Relaxed structures: Sc5Ag4Zn

Films of Sc5Ag4Zn with (110) faces were cut to different thicknesses. Each has the bulk's composition, and bare surfaces. The in-plane lattice was held at the bulk's, and all atoms relaxed.

Sc5Ag4Zn (P4/mmm), relaxed in r2SCAN:
{"group": "P4/mmm", "cell": {"a": 3.404, "c": 16.955}, "sites": [["Ag", "2h", 0.5, 0.5, 0.1009], ["Ag", "2h", 0.5, 0.5, 0.3042], ["Sc", "1a", 0, 0, 0], ["Sc", "2g", 0, 0, 0.2017], ["Sc", "2g", 0, 0, 0.4048], ["Zn", "1d", 0.5, 0.5, 0.5]]}

Sc5Ag4Zn (P4/mmm), relaxed in PBEsol:
{"group": "P4/mmm", "cell": {"a": 3.374, "c": 16.761}, "sites": [["Ag", "2h", 0.5, 0.5, 0.101], ["Ag", "2h", 0.5, 0.5, 0.3042], ["Sc", "1a", 0, 0, 0], ["Sc", "2g", 0, 0, 0.2018], ["Sc", "2g", 0, 0, 0.4048], ["Zn", "1d", 0.5, 0.5, 0.5]]}

The (110) surface of Sc5Ag4Zn (P4/mmm), 4.8 Å film, relaxed in r2SCAN:
20
Lattice="16.9559 0 0 0 4.8134 0 0 0 15.386" pbc="T T F"
Zn 8.478 0 6.538
Sc 0 2.407 6.479
Sc 3.357 2.407 6.503
Sc 13.599 2.407 6.503
Sc 6.845 2.407 6.554
Sc 10.111 2.407 6.554
Ag 1.676 0 6.658
Ag 5.078 0 6.702
Ag 11.878 0 6.702
Ag 15.279 0 6.658
Ag 1.676 2.407 8.728
Ag 5.078 2.407 8.684
Ag 11.878 2.407 8.684
Ag 15.279 2.407 8.728
Sc 6.845 0 8.832
Sc 10.111 0 8.832
Zn 8.478 2.407 8.848
Sc 0 0 8.907
Sc 3.357 0 8.883
Sc 13.599 0 8.883

The (110) surface of Sc5Ag4Zn (P4/mmm), 4.8 Å film, relaxed in PBEsol:
20
Lattice="16.7614 0 0 0 4.772 0 0 0 15.386" pbc="T T F"
Sc 0 2.386 6.47
Sc 3.324 2.386 6.488
Sc 6.755 2.386 6.549
Sc 10.007 2.386 6.549
Sc 13.437 2.386 6.488
Zn 8.381 0 6.579
Ag 1.662 0 6.69
Ag 5.013 0 6.719
Ag 11.749 0 6.719
Ag 15.099 0 6.69
Ag 1.662 2.386 8.696
Ag 5.013 2.386 8.667
Ag 11.749 2.386 8.667
Ag 15.099 2.386 8.696
Sc 6.755 0 8.837
Sc 10.007 0 8.837
Zn 8.381 2.386 8.807
Sc 0 0 8.916
Sc 3.324 0 8.898
Sc 13.437 0 8.898

The (110) surface of Sc5Ag4Zn (P4/mmm), 7.2 Å film, relaxed in r2SCAN:
30
Lattice="16.9559 0 0 0 4.8134 0 0 0 17.7719" pbc="T T F"
Zn 8.478 0 6.493
Sc 0 2.407 6.457
Sc 3.41 2.407 6.516
Sc 6.876 2.407 6.495
Sc 10.08 2.407 6.495
Sc 13.546 2.407 6.516
Ag 1.712 0 6.638
Ag 15.244 0 6.638
Ag 5.155 0 6.658
Ag 11.801 0 6.658
Sc 0 0 8.886
Sc 3.428 0 8.886
Sc 6.886 0 8.886
Sc 10.07 0 8.886
Sc 13.528 0 8.886
Ag 1.66 2.407 8.886
Ag 5.184 2.407 8.886
Zn 8.478 2.407 8.886
Ag 11.772 2.407 8.886
Ag 15.296 2.407 8.886
Ag 1.712 0 11.134
Ag 5.155 0 11.114
Ag 11.801 0 11.114
Ag 15.244 0 11.134
Zn 8.478 0 11.279
Sc 0 2.407 11.315
Sc 3.41 2.407 11.256
Sc 6.876 2.407 11.277
Sc 10.08 2.407 11.277
Sc 13.546 2.407 11.256

The (110) surface of Sc5Ag4Zn (P4/mmm), 7.2 Å film, relaxed in PBEsol:
30
Lattice="16.7614 0 0 0 4.772 0 0 0 17.7719" pbc="T T F"
Zn 8.381 0 6.526
Sc 0 2.386 6.481
Sc 3.38 2.386 6.522
Sc 6.791 2.386 6.511
Sc 9.97 2.386 6.511
Sc 13.381 2.386 6.522
Ag 1.696 0 6.663
Ag 5.098 0 6.675
Ag 11.663 0 6.675
Ag 15.065 0 6.663
Sc 0 0 8.886
Sc 3.394 0 8.886
Sc 6.807 0 8.886
Sc 9.955 0 8.886
Sc 13.368 0 8.886
Ag 1.657 2.386 8.886
Ag 5.121 2.386 8.886
Zn 8.381 2.386 8.886
Ag 11.641 2.386 8.886
Ag 15.105 2.386 8.886
Ag 1.696 0 11.109
Ag 5.098 0 11.097
Ag 11.663 0 11.097
Ag 15.065 0 11.109
Zn 8.381 0 11.246
Sc 3.38 2.386 11.25
Sc 13.381 2.386 11.25
Sc 0 2.386 11.291
Sc 6.791 2.386 11.261
Sc 9.97 2.386 11.261

The (110) surface of Sc5Ag4Zn (P4/mmm), 9.5 Å film, relaxed in r2SCAN:
40
Lattice="16.9559 0 0 0 4.8134 0 0 0 20.1579" pbc="T T F"
Sc 0 2.407 6.415
Sc 3.412 2.407 6.438
Sc 13.544 2.407 6.438
Sc 6.85 2.407 6.516
Sc 10.105 2.407 6.516
Ag 1.703 0 6.631
Zn 8.478 0 6.559
Ag 15.253 0 6.631
Ag 5.14 0 6.664
Ag 11.816 0 6.664
Ag 1.691 2.407 8.745
Ag 15.264 2.407 8.745
Ag 5.12 2.407 8.804
Ag 11.836 2.407 8.804
Sc 0 0 8.907
Sc 3.397 0 8.898
Sc 6.854 0 8.907
Sc 10.102 0 8.907
Sc 13.559 0 8.898
Zn 8.478 2.407 8.88
Zn 8.478 0 11.278
Sc 0 2.407 11.251
Sc 3.397 2.407 11.26
Sc 6.854 2.407 11.251
Sc 10.102 2.407 11.251
Sc 13.559 2.407 11.26
Ag 1.691 0 11.413
Ag 5.12 0 11.354
Ag 11.836 0 11.354
Ag 15.264 0 11.413
Ag 1.703 2.407 13.526
Ag 5.14 2.407 13.494
Ag 11.816 2.407 13.494
Ag 15.253 2.407 13.526
Sc 6.85 0 13.642
Sc 10.105 0 13.642
Zn 8.478 2.407 13.599
Sc 0 0 13.743
Sc 3.412 0 13.72
Sc 13.544 0 13.72

The (110) surface of Sc5Ag4Zn (P4/mmm), 9.5 Å film, relaxed in PBEsol:
40
Lattice="16.7614 0 0 0 4.772 0 0 0 20.1579" pbc="T T F"
Sc 0 2.386 6.431
Sc 3.379 2.386 6.453
Sc 6.765 2.386 6.532
Sc 9.997 2.386 6.532
Sc 13.383 2.386 6.453
Zn 8.381 0 6.607
Ag 1.684 0 6.675
Ag 5.078 0 6.702
Ag 11.683 0 6.702
Ag 15.077 0 6.675
Ag 1.674 2.386 8.732
Ag 15.087 2.386 8.732
Ag 5.061 2.386 8.796
Ag 11.701 2.386 8.796
Sc 0 0 8.931
Sc 3.359 0 8.922
Sc 6.774 0 8.929
Sc 9.987 0 8.929
Sc 13.403 0 8.922
Zn 8.381 2.386 8.87
Sc 0 2.386 11.226
Sc 3.359 2.386 11.236
Sc 6.774 2.386 11.229
Sc 9.987 2.386 11.229
Sc 13.403 2.386 11.236
Zn 8.381 0 11.288
Ag 1.674 0 11.426
Ag 5.061 0 11.362
Ag 11.701 0 11.362
Ag 15.087 0 11.426
Ag 1.684 2.386 13.483
Ag 5.078 2.386 13.456
Ag 11.683 2.386 13.456
Ag 15.077 2.386 13.483
Sc 6.765 0 13.625
Sc 9.997 0 13.625
Zn 8.381 2.386 13.55
Sc 0 0 13.727
Sc 3.379 0 13.705
Sc 13.383 0 13.705
